Relaxed structures: LaPdBi

In LaPdBi, every La atom was replaced by Ca or Sc. Each began in the structure of LaPdBi, and the atoms and the lattice relaxed within its symmetry.

LaPdBi (F-43m), relaxed in r2SCAN (VASP):
{"group": "F-43m", "cell": {"a": 6.925}, "sites": [["Bi", "4b", 0, 0, 0.5], ["La", "4a", 0, 0, 0], ["Pd", "4c", 0.25, 0.25, 0.25]]}

LaPdBi (F-43m), relaxed in PBEsol (VASP):
{"group": "F-43m", "cell": {"a": 6.843}, "sites": [["Bi", "4b", 0, 0, 0.5], ["La", "4a", 0, 0, 0], ["Pd", "4c", 0.25, 0.25, 0.25]]}

LaPdBi (F-43m), relaxed in LDA (GPAW):
{"group": "F-43m", "cell": {"a": 6.788}, "sites": [["Bi", "4b", 0, 0, 0.5], ["La", "4a", 0, 0, 0], ["Pd", "4c", 0.25, 0.25, 0.25]]}

LaPdBi (F-43m), relaxed in MS-B86bl (VASP):
{"group": "F-43m", "cell": {"a": 6.897}, "sites": [["Bi", "4b", 0, 0, 0.5], ["La", "4a", 0, 0, 0], ["Pd", "4c", 0.25, 0.25, 0.25]]}

CaPdBi (F-43m), relaxed in LDA (GPAW):
{"group": "F-43m", "cell": {"a": 6.615}, "sites": [["Bi", "4b", 0, 0, 0.5], ["Ca", "4a", 0, 0, 0], ["Pd", "4c", 0.25, 0.25, 0.25]]}

CaPdBi (F-43m), relaxed in MS-B86bl (VASP):
{"group": "F-43m", "cell": {"a": 6.791}, "sites": [["Bi", "4b", 0, 0, 0.5], ["Ca", "4a", 0, 0, 0], ["Pd", "4c", 0.25, 0.25, 0.25]]}

ScPdBi (F-43m), relaxed in MS-B86bl (VASP):
{"group": "F-43m", "cell": {"a": 6.483}, "sites": [["Bi", "4b", 0, 0, 0.5], ["Pd", "4c", 0.25, 0.25, 0.25], ["Sc", "4a", 0, 0, 0]]}

ScPdBi (F-43m), held on the lattice of LaPdBi, relaxed in r2SCAN (VASP):
{"group": "F-43m", "cell": {"a": 6.925}, "sites": [["Bi", "4b", 0, 0, 0.5], ["Pd", "4c", 0.25, 0.25, 0.25], ["Sc", "4a", 0, 0, 0]]}

ScPdBi (F-43m), held on the lattice of LaPdBi, relaxed in PBEsol (VASP):
{"group": "F-43m", "cell": {"a": 6.842}, "sites": [["Bi", "4b", 0, 0, 0.5], ["Pd", "4c", 0.25, 0.25, 0.25], ["Sc", "4a", 0, 0, 0]]}

ScPdBi (F-43m), held on the lattice of LaPdBi, relaxed in LDA (GPAW):
{"group": "F-43m", "cell": {"a": 6.788}, "sites": [["Bi", "4b", 0, 0, 0.5], ["Pd", "4c", 0.25, 0.25, 0.25], ["Sc", "4a", 0, 0, 0]]}

ScPdBi (F-43m), held on the lattice of LaPdBi, relaxed in MS-B86bl (VASP):
{"group": "F-43m", "cell": {"a": 6.897}, "sites": [["Bi", "4b", 0, 0, 0.5], ["Pd", "4c", 0.25, 0.25, 0.25], ["Sc", "4a", 0, 0, 0]]}
